Relaxed structures: In2Al

In In2Al, every Al atom was replaced by Mg or Si. Each began in the structure of In2Al, and the atoms and the lattice relaxed within its symmetry.

In2Al (I4/mcm), relaxed in r2SCAN (our DFT code):
{"group": "I4/mcm", "cell": {"a": 7.226, "c": 5.377}, "sites": [["Al", "4a", 0, 0, 0.25], ["In", "8h", 0.154, 0.346, 0.5]]}

In2Al (I4/mcm), relaxed in PBEsol (our DFT code):
{"group": "I4/mcm", "cell": {"a": 7.186, "c": 5.352}, "sites": [["Al", "4a", 0, 0, 0.25], ["In", "8h", 0.1538, 0.3462, 0.5]]}

In2Al (I4/mcm), relaxed in r2SCAN+D3(BJ)-ATM (our DFT code):
{"group": "I4/mcm", "cell": {"a": 7.171, "c": 5.361}, "sites": [["Al", "4a", 0, 0, 0.25], ["In", "8h", 0.154, 0.346, 0.5]]}

In2Al (I4/mcm), relaxed in HSE06 (our DFT code):
{"group": "I4/mcm", "cell": {"a": 7.185, "c": 5.52}, "sites": [["Al", "4a", 0, 0, 0.25], ["In", "8h", 0.1533, 0.3467, 0.5]]}

In2Al (I4/mcm), relaxed in HSEsol (our DFT code):
{"group": "I4/mcm", "cell": {"a": 7.095, "c": 5.466}, "sites": [["Al", "4a", 0, 0, 0.25], ["In", "8h", 0.1531, 0.3469, 0.5]]}

In2Al (I4/mcm), relaxed in rev-vdW-DF2 (CP2K):
{"group": "I4/mcm", "cell": {"a": 7.367, "c": 5.392}, "sites": [["Al", "4a", 0, 0, 0.25], ["In", "8h", 0.1536, 0.3464, 0.5]]}

In2Mg (I4/mcm), relaxed in PBEsol (our DFT code):
{"group": "I4/mcm", "cell": {"a": 7.103, "c": 5.809}, "sites": [["In", "8h", 0.1526, 0.3474, 0], ["Mg", "4a", 0, 0, 0.25]]}

In2Mg (I4/mcm), relaxed in r2SCAN+D3(BJ)-ATM (our DFT code):
{"group": "I4/mcm", "cell": {"a": 7.108, "c": 5.814}, "sites": [["In", "8h", 0.1529, 0.3471, 0], ["Mg", "4a", 0, 0, 0.25]]}

In2Mg (I4/mcm), relaxed in HSE06 (our DFT code):
{"group": "I4/mcm", "cell": {"a": 7.117, "c": 5.988}, "sites": [["In", "8h", 0.1537, 0.3463, 0], ["Mg", "4a", 0, 0, 0.25]]}

In2Mg (I4/mcm), relaxed in HSEsol (our DFT code):
{"group": "I4/mcm", "cell": {"a": 7.024, "c": 5.918}, "sites": [["In", "8h", 0.153, 0.347, 0], ["Mg", "4a", 0, 0, 0.25]]}

In2Si (I4/mcm), relaxed in PBEsol (our DFT code):
{"group": "I4/mcm", "cell": {"a": 7.076, "c": 5.331}, "sites": [["In", "8h", 0.1549, 0.3451, 0.5], ["Si", "4a", 0, 0, 0.25]]}

In2Si (I4/mcm), relaxed in r2SCAN+D3(BJ)-ATM (our DFT code):
{"group": "I4/mcm", "cell": {"a": 7.088, "c": 5.361}, "sites": [["In", "8h", 0.1546, 0.3454, 0.5], ["Si", "4a", 0, 0, 0.25]]}

In2Si (I4/mcm), relaxed in HSE06 (our DFT code):
{"group": "I4/mcm", "cell": {"a": 6.985, "c": 5.65}, "sites": [["In", "8h", 0.1563, 0.3437, 0.5], ["Si", "4a", 0, 0, 0.25]]}

In2Si (I4/mcm), relaxed in HSEsol (our DFT code):
{"group": "I4/mcm", "cell": {"a": 6.904, "c": 5.584}, "sites": [["In", "8h", 0.1559, 0.3441, 0.5], ["Si", "4a", 0, 0, 0.25]]}

In2Si (I4/mcm), relaxed in rev-vdW-DF2 (CP2K):
{"group": "I4/mcm", "cell": {"a": 7.261, "c": 5.403}, "sites": [["In", "8h", 0.1543, 0.3457, 0.5], ["Si", "4a", 0, 0, 0.25]]}

In2Si (I4/mcm), held on the lattice of In2Al, relaxed in r2SCAN (our DFT code):
{"group": "I4/mcm", "cell": {"a": 7.227, "c": 5.375}, "sites": [["In", "8h", 0.1548, 0.3452, 0.5], ["Si", "4a", 0, 0, 0.25]]}

In2Si (I4/mcm), held on the lattice of In2Al, relaxed in PBEsol (our DFT code):
{"group": "I4/mcm", "cell": {"a": 7.185, "c": 5.352}, "sites": [["In", "8h", 0.1551, 0.3449, 0.5], ["Si", "4a", 0, 0, 0.25]]}

In2Si (I4/mcm), held on the lattice of In2Al, relaxed in r2SCAN+D3(BJ)-ATM (our DFT code):
{"group": "I4/mcm", "cell": {"a": 7.17, "c": 5.363}, "sites": [["In", "8h", 0.1547, 0.3453, 0.5], ["Si", "4a", 0, 0, 0.25]]}

In2Si (I4/mcm), held on the lattice of In2Al, relaxed in HSE06 (our DFT code):
{"group": "I4/mcm", "cell": {"a": 7.184, "c": 5.524}, "sites": [["In", "8h", 0.1555, 0.3445, 0.5], ["Si", "4a", 0, 0, 0.25]]}

In2Si (I4/mcm), held on the lattice of In2Al, relaxed in HSEsol (our DFT code):
{"group": "I4/mcm", "cell": {"a": 7.094, "c": 5.467}, "sites": [["In", "8h", 0.1551, 0.3449, 0.5], ["Si", "4a", 0, 0, 0.25]]}
